Relaxed structures: SiC

In SiC, one Si atom in 16 was replaced by B, Ga or In. All runs used one cell of 32 atoms, in which the atoms and the lattice relaxed.

B substituting for Si in SiC (F-43m), 1 in 16, relaxed in r2SCAN (VASP):
{"group": "I-43m", "cell": {"a": 8.653}, "sites": [["B", "2a", 0, 0, 0], ["C", "8c", 0.1171, 0.1171, 0.8829], ["C", "24g", 0.1248, 0.374, 0.626], ["Si", "6b", 0, 0, 0.5], ["Si", "24g", 0.0001, 0.2469, 0.7531]]}

Ga substituting for Si in SiC (F-43m), 1 in 16, spin-polarized, relaxed in r2SCAN (VASP) (doubtful):
{"group": "I-43m", "cell": {"a": 8.747}, "sites": [["C", "8c", 0.1322, 0.1322, 0.8678], ["C", "24g", 0.1239, 0.1239, 0.3748], ["Ga", "2a", 0, 0, 0], ["Si", "6b", 0, 0, 0.5], ["Si", "24g", 0.0009, 0.2506, 0.7494]]}

Ga substituting for Si in SiC (F-43m), 1 in 16, spin-polarized, relaxed in PBEsol (VASP):
{"group": "I-43m", "cell": {"a": 8.752}, "sites": [["C", "8c", 0.1318, 0.1318, 0.8682], ["C", "24g", 0.124, 0.124, 0.3748], ["Ga", "2a", 0, 0, 0], ["Si", "6b", 0, 0, 0.5], ["Si", "24g", 0.0008, 0.2506, 0.7494]]}

In substituting for Si in SiC (F-43m), 1 in 16, spin-polarized, relaxed in r2SCAN (VASP):
{"group": "I-43m", "cell": {"a": 8.801}, "sites": [["C", "8c", 0.1404, 0.1404, 0.8596], ["C", "24g", 0.1227, 0.1227, 0.3745], ["In", "2a", 0, 0, 0], ["Si", "6b", 0, 0, 0.5], ["Si", "24g", 0.0017, 0.2525, 0.7475]]}
